Relaxed structures: CoPt2Ni4

Films of CoPt2Ni4 were cut with (100) or (110) faces. Each has the bulk's composition, and bare surfaces. Indices refer to the conventional cell of the ordered crystal (C2/m). The in-plane lattice was held at the bulk's, and all atoms relaxed.

CoPt2Ni4 (C2/m), spin-polarized, relaxed in PBEsol:
{"group": "C2/m", "cell": {"a": 8.459, "b": 2.614, "c": 7.574, "beta": 94.57}, "sites": [["Co", "2b", 0, 0.5, 0], ["Ni", "4i", 0.0667, 0, 0.2958], ["Ni", "4i", 0.1421, 0.5, 0.5609], ["Pt", "4i", 0.2143, 0, 0.8444]]}

The (100) surface of CoPt2Ni4 (C2/m), 8.4 Å film, spin-polarized, relaxed in PBEsol:
14
Lattice="2.6144 0 0 0 7.5738 0 0 0 20.8302" pbc="T T F"
Pt 1.307 0.988 6.592
Ni 0 3.087 7.217
Ni 1.307 5.07 7.767
Co 0 7.174 8.241
Ni 1.307 1.87 8.894
Ni 0 3.843 9.542
Pt 1.307 5.934 10.123
Pt 0 0.63 10.707
Ni 1.307 2.721 11.289
Ni 0 4.694 11.936
Co 1.307 6.963 12.589
Ni 0 1.494 13.063
Ni 1.307 3.477 13.613
Pt 0 5.576 14.238

The (110) surface of CoPt2Ni4 (C2/m), 10.0 Å film, spin-polarized, relaxed in PBEsol:
28
Lattice="7.5738 0 0 -0.3367 4.4143 0 0 0 22.6555" pbc="T T F"
Ni 2.193 0.218 6.799
Pt 6.128 1.836 6.939
Ni 3.212 2.741 7.38
Co 7.228 4.02 7.702
Ni 4.173 0.64 8.036
Pt 0.977 1.942 8.086
Ni 5.054 3.076 8.791
Ni 1.826 4.12 9.068
Pt 6.267 0.943 9.382
Ni 3.066 2.056 9.743
Co 7.242 3.243 10.078
Ni 3.823 4.369 10.466
Pt 0.972 1.158 10.765
Ni 5.048 2.317 11.189
Ni 1.852 3.415 11.467
Pt 6.265 0.16 11.89
Ni 3.077 1.363 12.189
Co 7.233 2.488 12.578
Ni 3.835 3.675 12.913
Pt 0.971 0.374 13.273
Ni 5.074 1.611 13.587
Ni 1.847 2.655 13.865
Ni 3.065 0.678 14.619
Pt 5.924 3.789 14.569
Co 7.247 1.712 14.953
Ni 3.688 2.991 15.275
Pt 0.773 3.896 15.716
Ni 5.044 1.1 15.856
